Relaxed structures: AgGaTe2

Shear strain was applied to AgGaTe2 between [100] and [001]. The strain is the decrease of the right angle between them, in hundredths of a radian. Only the atoms relaxed in the strained cells.

AgGaTe2 (I-42d), relaxed in PBEsol+D3(BJ) (SIESTA):
{"group": "I-42d", "cell": {"a": 6.229, "c": 12.012}, "sites": [["Ag", "4a", 0, 0, 0], ["Ga", "4b", 0, 0, 0.5], ["Te", "8d", 0.2376, 0.75, 0.625]]}

AgGaTe2 (I-42d), +1.2% shear strain between [100] and [001], relaxed in HSE06 (our DFT code):
{"group": "C2", "cell": {"a": 13.649, "b": 6.38, "c": 6.38, "beta": 117.18}, "sites": [["Ag", "4c", 0.125, 0.1274, 0.3764], ["Ga", "4c", 0.125, 0.625, 0.8745], ["Te", "2a", 0, 0.3944, 0], ["Te", "2b", 0, 0.8524, 0.5], ["Te", "4c", 0.2492, 0.8742, 0.2283]]}

AgGaTe2 (I-42d), +1.2% shear strain between [100] and [001], relaxed in PBEsol (our DFT code):
{"group": "C2", "cell": {"a": 13.594, "b": 6.271, "c": 6.271, "beta": 116.78}, "sites": [["Ag", "4c", 0.125, 0.1274, 0.376], ["Ga", "4c", 0.125, 0.6252, 0.8746], ["Te", "2a", 0, 0.3871, 0], ["Te", "2b", 0, 0.8598, 0.5], ["Te", "4c", 0.2494, 0.8741, 0.2358]]}

AgGaTe2 (I-42d), +1.2% shear strain between [100] and [001], relaxed in r2SCAN (our DFT code):
{"group": "C2", "cell": {"a": 13.63, "b": 6.364, "c": 6.364, "beta": 117.14}, "sites": [["Ag", "4c", 0.125, 0.1276, 0.3766], ["Ga", "4c", 0.125, 0.6249, 0.8746], ["Te", "2a", 0, 0.3926, 0], ["Te", "2b", 0, 0.8539, 0.5], ["Te", "4c", 0.2491, 0.8742, 0.2298]]}

AgGaTe2 (I-42d), +2.4% shear strain between [100] and [001], relaxed in HSE06 (our DFT code):
{"group": "C2", "cell": {"a": 13.581, "b": 6.38, "c": 6.38, "beta": 116.64}, "sites": [["Ag", "4c", 0.1249, 0.1299, 0.3778], ["Ga", "4c", 0.125, 0.625, 0.8741], ["Te", "2a", 0, 0.3928, 0], ["Te", "2b", 0, 0.8507, 0.5], ["Te", "4c", 0.2484, 0.8733, 0.2275]]}

AgGaTe2 (I-42d), +2.4% shear strain between [100] and [001], relaxed in PBEsol (our DFT code):
{"group": "C2", "cell": {"a": 13.527, "b": 6.271, "c": 6.271, "beta": 116.24}, "sites": [["Ag", "4c", 0.1249, 0.1297, 0.377], ["Ga", "4c", 0.125, 0.6253, 0.8742], ["Te", "2a", 0, 0.3855, 0], ["Te", "2b", 0, 0.8582, 0.5], ["Te", "4c", 0.2487, 0.8731, 0.2353]]}

AgGaTe2 (I-42d), +2.4% shear strain between [100] and [001], relaxed in r2SCAN (our DFT code):
{"group": "C2", "cell": {"a": 13.562, "b": 6.364, "c": 6.364, "beta": 116.6}, "sites": [["Ag", "4c", 0.1249, 0.1302, 0.3782], ["Ga", "4c", 0.1251, 0.6249, 0.8742], ["Te", "2a", 0, 0.3909, 0], ["Te", "2b", 0, 0.852, 0.5], ["Te", "4c", 0.2483, 0.8735, 0.2291]]}

AgGaTe2 (I-42d), +3.6% shear strain between [100] and [001], relaxed in HSE06 (our DFT code):
{"group": "C2", "cell": {"a": 13.514, "b": 6.38, "c": 6.381, "beta": 116.09}, "sites": [["Ag", "4c", 0.1249, 0.1324, 0.3791], ["Ga", "4c", 0.1251, 0.625, 0.8736], ["Te", "2a", 0, 0.3912, 0], ["Te", "2b", 0, 0.8491, 0.5], ["Te", "4c", 0.2476, 0.8725, 0.2269]]}

AgGaTe2 (I-42d), +3.6% shear strain between [100] and [001], relaxed in PBEsol (our DFT code):
{"group": "C2", "cell": {"a": 13.46, "b": 6.271, "c": 6.272, "beta": 115.69}, "sites": [["Ag", "4c", 0.1249, 0.1322, 0.3782], ["Ga", "4c", 0.1251, 0.6254, 0.8738], ["Te", "2a", 0, 0.384, 0], ["Te", "2b", 0, 0.8565, 0.5], ["Te", "4c", 0.248, 0.8722, 0.2347]]}

AgGaTe2 (I-42d), +3.6% shear strain between [100] and [001], relaxed in r2SCAN (our DFT code):
{"group": "C2", "cell": {"a": 13.495, "b": 6.364, "c": 6.365, "beta": 116.06}, "sites": [["Ag", "4c", 0.1248, 0.133, 0.3799], ["Ga", "4c", 0.1251, 0.6247, 0.8738], ["Te", "2a", 0, 0.3891, 0], ["Te", "2b", 0, 0.8502, 0.5], ["Te", "4c", 0.2474, 0.8727, 0.2283]]}

AgGaTe2 (I-42d), +3.6% shear strain between [100] and [001], relaxed in PBEsol+D3(BJ) (SIESTA):
{"group": "C2", "cell": {"a": 13.332, "b": 6.229, "c": 6.23, "beta": 115.78}, "sites": [["Ag", "4c", 0.1245, 0.1335, 0.3803], ["Ga", "4c", 0.1252, 0.6249, 0.8743], ["Te", "2a", 0, 0.3814, 0], ["Te", "2b", 0, 0.856, 0.5], ["Te", "4c", 0.2472, 0.873, 0.2354]]}
